Computed properties of Nb3V2N5 (I4/mmm)

The starting structure is that of NbN (Fm-3m), with 2/5 of the Nb replaced by V in one ordered arrangement.

VASP relaxed the cell in PBEsol, with PBE PAW potentials (N, V_sv, Nb_sv), a 520 eV cutoff, Gaussian smearing of 0.1 eV. A copy was also relaxed with the machine-learned potential PET-OMat-S.

Computing times, on virtual CPUs of a shared server
Method | k-points | One run
PBEsol (VASP) | 10×10×10 | 3.6 min on 6 CPUs
PET-OMat-S | n/a | under 1 s on 1 CPU
One run is the wall time to compute the 10-atom cell from scratch, at fixed geometry with those k-points, plus any analysis of its bands, orbitals and charges, which differs between methods.

A machine-learned potential finds that this structure, once disturbed, distorts and gains at least 19 meV per atom. The density of states is a broadened average over interpolated bands, and can be 20% or more from the value at the Fermi level itself. The spins were started parallel, and another order may lie lower. The k-mesh alone can make changes of about 3% in the density of states, so its trend here is hardly resolved.

data_Nb3V2N5
_symmetry_space_group_name_H-M 'I4/mmm'
_symmetry_Int_Tables_number 139
_cell_length_a 3.027
_cell_length_b 3.027
_cell_length_c 21.362
_cell_angle_alpha 90
_cell_angle_beta 90
_cell_angle_gamma 90
loop_
_atom_site_label
_atom_site_fract_x
_atom_site_fract_y
_atom_site_fract_z
N1 0 0 0.1008
N2 0 0 0.3063
N3 0 0 0.5
V1 0 0 0.4038
Nb1 0 0 0.2009
Nb2 0 0 0

Property | PBEsol | PET-OMat-S
Formation energy (eV/atom) | −1.175 | −0.946
Spin moment per atom (μB) | 0.15 | n/a
Volume per atom (Å³) | 9.79 | 10.27
Bulk modulus (GPa) | n/a | 280
Density of states at E_F (states/eV per atom) | 0.68 | n/a

It has no band gap in PBEsol, and the states at the Fermi level are mainly V d and Nb d.

At 0 K, PET-OMat-S finds it unstable, with imaginary vibration at the zone centre (down to 86i cm⁻¹).